Tetragonal Ir2Cu2Al3 from first principles

This crystal was built from Co2Cu2Al3 (I4mm; itself made from Al by substitution) by replacing Co by Ir.

Method
The geometry is from r2SCAN (our DFT code, 500 eV cutoff) under symmetry constraints. Values from the hybrid HSE06 (our DFT code), PBEsol (our DFT code) and the machine-learned potential PET-OMat-S follow a separate relaxation.

Computing times, on virtual CPUs of a shared AMD EPYC server
Method | k-points | One run
r2SCAN (our DFT code) | 13×13×13 | 2.4 min on 1 CPU
r2SCAN (VASP) | 13×13×13 | not given
PBEsol (our DFT code) | 13×13×13 | 74 s on 1 CPU
MS-B86bl (VASP) | 13×13×13 | not given
r2SCAN+rVV10 (our DFT code) | 13×13×13 | 80 s on 1 CPU
HSE06 (our DFT code) | 11×11×11 | 42 s on 16 CPUs
PET-OMat-S | n/a | under 1 s on 1 CPU
One run is the wall time to compute the 7-atom cell from scratch, at fixed geometry with those k-points, plus any analysis of its bands, orbitals and charges, which differs between methods.

HSE06 tends to make a metal's bands too wide and its moments too large, so a GGA is often nearer to measurement. The density of states is a broadened average over interpolated bands, and can be 20% or more from the value at the Fermi level itself.

Structure
The crystal is tetragonal (I4mm). Its primitive cell in POSCAR format:
Ir2Cu2Al3
1.0
0 -2.9914 0
-2.9914 0 0
1.4957 -1.4957 -10.2328
Al Ir Cu
3 2 2
Direct
0.0042 0.9958 0.9916
0.8557 0.1443 0.2886
0.7118 0.2882 0.5763
0.4296 0.5704 0.1409
0.1452 0.8548 0.7095
0.2855 0.7145 0.4289
0.5679 0.4321 0.8642

Properties
Property | r2SCAN | HSE06 | PBEsol | PET-OMat-S
Formation energy (eV/atom) | −0.579 | −0.642 | −0.518 | −0.529
Volume per atom (Å³) | 13.08 | 13.16 | 13.01 | 13.45
Bulk modulus (GPa) | n/a | n/a | n/a | 169
Density of states at E_F (states/eV per atom) | 0.21 | 0.18 | 0.22 | n/a

It has no band gap in r2SCAN. It has none in HSE06 either.

Stability
At 0 K, PET-OMat-S finds no imaginary vibration in a supercell of 28 atoms.